Relaxed structures: Sn4SiGe5

One point defect at a time was put into Sn4SiGe5: Si-on-Ge antisite (site 3 of 5); Si-on-Sn antisite (site 2 of 4). The perfect cell has 30 atoms. Its lattice was held, and the atoms relaxed.

Sn4SiGe5 (Cm), relaxed in r2SCAN (our DFT code):
{"group": "Cm", "cell": {"a": 14.095, "b": 4.239, "c": 10.433, "beta": 119.36}, "sites": [["Ge", "2a", 0.0085, 0, 0.7522], ["Ge", "2a", 0.0927, 0.5, 0.1543], ["Ge", "2a", 0.1076, 0.5, 0.3985], ["Ge", "2a", 0.2825, 0.5, 0.9276], ["Ge", "2a", 0.4155, 0, 0.6183], ["Si", "2a", 0.1948, 0, 0.7991], ["Sn", "2a", 0.2085, 0, 0.5572], ["Sn", "2a", 0.2894, 0.5, 0.1857], ["Sn", "2a", 0.4092, 0, 0.3611], ["Sn", "2a", 0.4914, 0.5, 0.9961]]}

Sn4SiGe5 (Cm), relaxed in PBEsol (our DFT code):
{"group": "Cm", "cell": {"a": 14.067, "b": 4.225, "c": 10.42, "beta": 119.32}, "sites": [["Ge", "2a", 0.0086, 0, 0.7523], ["Ge", "2a", 0.0927, 0.5, 0.1543], ["Ge", "2a", 0.1076, 0.5, 0.3987], ["Ge", "2a", 0.2824, 0.5, 0.9269], ["Ge", "2a", 0.4155, 0, 0.6187], ["Si", "2a", 0.1949, 0, 0.7992], ["Sn", "2a", 0.2087, 0, 0.558], ["Sn", "2a", 0.2891, 0.5, 0.1848], ["Sn", "2a", 0.4093, 0, 0.3617], ["Sn", "2a", 0.4912, 0.5, 0.9955]]}

Sn4SiGe5 (Cm), relaxed in optB88-vdW (CP2K):
{"group": "Cm", "cell": {"a": 14.353, "b": 4.313, "c": 10.629, "beta": 119.33}, "sites": [["Ge", "2a", 0.0094, 0, 0.7526], ["Ge", "2a", 0.0929, 0.5, 0.1545], ["Ge", "2a", 0.1073, 0.5, 0.3991], ["Ge", "2a", 0.2822, 0.5, 0.9271], ["Ge", "2a", 0.4155, 0, 0.6179], ["Si", "2a", 0.1948, 0, 0.7988], ["Sn", "2a", 0.2085, 0, 0.5581], ["Sn", "2a", 0.2896, 0.5, 0.1857], ["Sn", "2a", 0.4085, 0, 0.3603], ["Sn", "2a", 0.4914, 0.5, 0.9959]]}

A neutral Si-on-Ge antisite (site 3 of 5) in Sn4SiGe5 (Cm), 30-atom cell, relaxed in r2SCAN (our DFT code):
30
Lattice="7.0474 -6.3592 0.0036 7.0474 6.3592 0.0036 -5.1207 0 9.0904" pbc="T T T"
Sn 7.146 -2.116 0.029
Sn 0.106 0 0.036
Sn 7.146 2.116 0.029
Ge 9.738 -2.123 0.667
Ge 2.705 0 0.657
Ge 9.738 2.123 0.667
Si 3.275 -2.117 1.837
Si 10.317 0 1.833
Si 3.275 2.117 1.837
Ge 5.664 -2.118 2.254
Ge 12.706 0 2.26
Ge 5.664 2.118 2.254
Ge 6.291 -4.241 3.475
Ge 6.276 0 3.483
Ge 6.291 4.241 3.475
Sn 1.851 -2.091 4.046
Sn 8.885 0 4.034
Sn 1.851 2.091 4.046
Ge 2.45 -4.234 5.47
Si 2.45 0 5.478
Ge 2.45 4.234 5.47
Sn 5.056 -4.238 5.81
Sn 5.018 0 5.812
Sn 5.056 4.238 5.81
Sn 5.838 -2.116 7.408
Sn -1.192 0 7.396
Sn 5.838 2.116 7.408
Ge 1.406 -4.243 7.689
Ge 1.428 0 7.655
Ge 1.406 4.243 7.689

A neutral Si-on-Ge antisite (site 3 of 5) in Sn4SiGe5 (Cm), 30-atom cell, relaxed in PBEsol (our DFT code):
30
Lattice="7.0334 -6.337 0.0048 7.0334 6.337 0.0048 -5.1091 0 9.0816" pbc="T T T"
Sn 7.132 -2.109 0.033
Sn 0.107 0 0.042
Sn 7.132 2.109 0.033
Ge 9.717 -2.116 0.675
Ge 2.7 0 0.662
Ge 9.717 2.116 0.675
Si 3.268 -2.109 1.836
Si 10.295 0 1.832
Si 3.268 2.109 1.836
Ge 5.653 -2.11 2.252
Ge 12.68 0 2.26
Ge 5.653 2.11 2.252
Ge 6.282 -4.226 3.468
Ge 6.265 0 3.478
Ge 6.282 4.226 3.468
Sn 1.849 -2.082 4.037
Sn 8.868 0 4.025
Sn 1.849 2.082 4.037
Ge 2.446 -4.219 5.463
Si 2.447 0 5.47
Ge 2.446 4.219 5.463
Sn 5.048 -4.223 5.8
Sn 5.008 0 5.804
Sn 5.048 4.223 5.8
Sn 5.827 -2.108 7.411
Sn -1.187 0 7.397
Sn 5.827 2.108 7.411
Ge 1.428 0 7.647
Ge 1.405 -4.229 7.682
Ge 1.405 4.229 7.682

A neutral Si-on-Ge antisite (site 3 of 5) in Sn4SiGe5 (Cm), 30-atom cell, relaxed in optB88-vdW (CP2K):
30
Lattice="7.1764 -6.4702 0.0052 7.1764 6.4702 0.0052 -5.2125 0 9.2629" pbc="T T T"
Sn 7.276 -2.151 0.028
Sn 0.109 0 0.041
Sn 7.276 2.151 0.028
Ge 9.917 -2.161 0.688
Ge 2.761 0 0.674
Ge 9.917 2.161 0.688
Si 3.334 -2.153 1.878
Si 10.502 0 1.874
Si 3.334 2.153 1.878
Ge 5.759 -2.154 2.293
Ge 12.928 0 2.303
Ge 5.759 2.154 2.293
Ge 6.408 -4.315 3.546
Ge 6.408 4.315 3.546
Ge 6.388 0 3.556
Sn 1.893 -2.121 4.121
Sn 9.05 0 4.104
Sn 1.893 2.121 4.121
Ge 2.501 -4.308 5.569
Si 2.504 0 5.575
Ge 2.501 4.308 5.569
Sn 5.154 -4.313 5.929
Sn 5.108 0 5.933
Sn 5.154 4.313 5.929
Sn -1.21 0 7.535
Sn 5.943 -2.153 7.551
Sn 5.943 2.153 7.551
Ge 1.432 -4.319 7.834
Ge 1.46 0 7.786
Ge 1.432 4.319 7.834

A neutral Si-on-Sn antisite (site 2 of 4) in Sn4SiGe5 (Cm), 30-atom cell, relaxed in r2SCAN (our DFT code):
30
Lattice="7.0474 -6.3592 0.0036 7.0474 6.3592 0.0036 -5.1207 0 9.0904" pbc="T T T"
Sn 7.161 -2.083 0.009
Sn 0.114 -0.037 0.006
Sn 7.095 2.12 0.045
Ge 9.738 -2.12 0.721
Ge 2.691 0 0.717
Ge 9.724 2.12 0.657
Si 3.296 -2.143 1.845
Si 10.343 0.023 1.848
Si 3.182 2.12 1.977
Ge 5.704 -2.128 2.259
Ge 12.752 0.008 2.262
Ge 5.611 2.12 2.297
Ge 6.467 -4.239 3.486
Ge 6.285 -0.002 3.491
Ge 6.285 4.241 3.491
Sn 1.847 -2.094 4.03
Sn 8.895 -0.026 4.033
Si 1.851 2.12 4.016
Ge 2.405 0.144 5.366
Ge 2.405 4.096 5.366
Ge 2.484 -4.239 5.461
Sn 5.106 -4.239 5.782
Sn 5.016 0.014 5.816
Sn 5.016 4.226 5.816
Sn 5.806 -2.124 7.43
Sn -1.242 0.005 7.427
Sn 5.869 2.12 7.408
Ge 1.388 0.028 7.627
Ge 1.388 4.211 7.627
Ge 1.45 -4.239 7.694

A neutral Si-on-Sn antisite (site 2 of 4) in Sn4SiGe5 (Cm), 30-atom cell, relaxed in PBEsol (our DFT code):
30
Lattice="7.0334 -6.337 0.0048 7.0334 6.337 0.0048 -5.1091 0 9.0816" pbc="T T T"
Sn 7.148 -2.071 0.014
Sn 0.115 -0.041 0.01
Sn 7.078 2.112 0.052
Ge 9.718 -2.113 0.732
Ge 2.684 0.001 0.727
Ge 9.7 2.112 0.661
Si 3.289 -2.137 1.844
Si 10.323 0.025 1.848
Si 3.174 2.112 1.978
Ge 5.692 -2.122 2.256
Ge 12.726 0.009 2.261
Ge 5.597 2.112 2.298
Ge 6.46 -4.225 3.475
Ge 6.274 -0.003 3.487
Ge 6.274 4.228 3.487
Sn 1.846 -2.086 4.022
Sn 8.879 -0.026 4.027
Si 1.849 2.112 4.005
Ge 2.401 0.146 5.357
Ge 2.401 4.079 5.357
Ge 2.482 -4.225 5.454
Sn 5.101 -4.225 5.767
Sn 5.006 0.013 5.808
Sn 5.006 4.211 5.808
Sn 5.793 -2.118 7.435
Sn -1.241 0.006 7.43
Sn 5.863 2.112 7.411
Ge 1.386 0.029 7.617
Ge 1.386 4.195 7.617
Ge 1.454 -4.225 7.69

A neutral Si-on-Sn antisite (site 2 of 4) in Sn4SiGe5 (Cm), 30-atom cell, relaxed in optB88-vdW (CP2K):
30
Lattice="7.1764 -6.4702 0.0052 7.1764 6.4702 0.0052 -5.2125 0 9.2629" pbc="T T T"
Sn 7.292 -2.114 0.011
Sn 0.115 -0.042 0.006
Sn 7.222 2.157 0.052
Ge 9.915 -2.156 0.747
Ge 2.739 -0.001 0.742
Ge 9.905 2.157 0.676
Si 3.354 -2.183 1.886
Si 10.531 0.026 1.892
Si 3.232 2.157 2.026
Ge 5.8 -2.164 2.299
Ge 12.977 0.007 2.304
Ge 5.699 2.157 2.344
Ge 6.598 -4.313 3.553
Ge 6.399 -0.002 3.563
Ge 6.399 4.316 3.563
Sn 1.886 -2.13 4.099
Sn 9.062 -0.026 4.104
Si 1.896 2.157 4.077
Ge 2.455 0.154 5.455
Ge 2.455 4.16 5.455
Ge 2.539 -4.313 5.562
Sn 5.211 -4.313 5.896
Sn 5.113 0.014 5.936
Sn 5.113 4.299 5.936
Sn 5.91 -2.165 7.578
Sn -1.266 0.008 7.573
Sn 5.979 2.157 7.551
Ge 1.481 -4.313 7.842
Ge 1.412 0.034 7.766
Ge 1.412 4.28 7.766
